Magnetic moments of Ni2TlSb (Cmc21)

The starting structure is that of Pd2PbBi (Cmc21), with Pd replaced by Ni, Pb replaced by Tl, and Bi replaced by Sb.

VASP relaxed the atoms and the lattice in PBE, with PBE PAW potentials (Ni_pv, Sb, Tl_d), a 520 eV cutoff, Gaussian smearing of 0.1 eV and 5×5×3 k-points along the computed cell's own vectors. The spins are collinear and spin–orbit coupling is left out, so no moment has an orbital part. An atom's moment is the part within a sphere round it, so the atoms' moments needn't add up to the cell's.

Computing times, on virtual CPUs of a shared Intel Xeon server
Method | k-points | Work | Runs | Total CPU time
PBE (VASP) | 5×5×3 | 1 cell of 16 atoms, relaxed | 5 | 1.8 h
A total includes any relaxation, mostly from another method's geometry, and further runs for band edges, spin states, other properties or references, whose cells and meshes can differ.

The PBE formation energy is against the pure elements, each relaxed by the same method, and has no fitted corrections. In a test on known compounds, such values lay typically 0.05 eV per atom from measured enthalpies, and over 0.18 in one case of ten.

Property | Method and value
Net spin moment of the 16-atom cell | PBE gives 0.00 μB
Formation energy | PBE gives 0.065 eV/atom
Volume | PBE gives 17.39 Å³ per atom

In PBE the state given has no atom with a moment of 0.1 μB or more, and no gap or one of under 0.1 eV. Its spins started with sizes of 1.5 μB on Ni. The crystal was first relaxed from a start with parallel spins, and two other patterns of signs were then tried at that geometry. Both ended with much the same moments as the first. An order that wasn't tried may lie lower. The relaxation kept the symmetry of the atoms and their starting spins. Any distortions of under 0.02 Å were then averaged out.

As the formation energy is positive, the crystal is unstable against its elements in this method.

The crystal is orthorhombic, Cmc21 (No. 36), with a = 8.040 Å, b = 6.894 Å, c = 10.038 Å. These and the sites are of the conventional cell, and the computed one has 16 atoms.

Element | Site | Position | Spin moment in PBE (μB)
Ni | 8b | 0.2475, 0.3748, 0.4243 | 0.00
Ni | 4a | 0, 0.0936, 0.7701 | 0.00
Ni | 4a | 0, 0.3427, 0.2688 | 0.00
Sb | 8b | 0.2665, 0.1242, 0.2164 | 0.00
Tl | 4a | 0, 0.1211, 0.5012 | 0.00
Tl | 4a | 0, 0.6289, 0.4944 | 0.00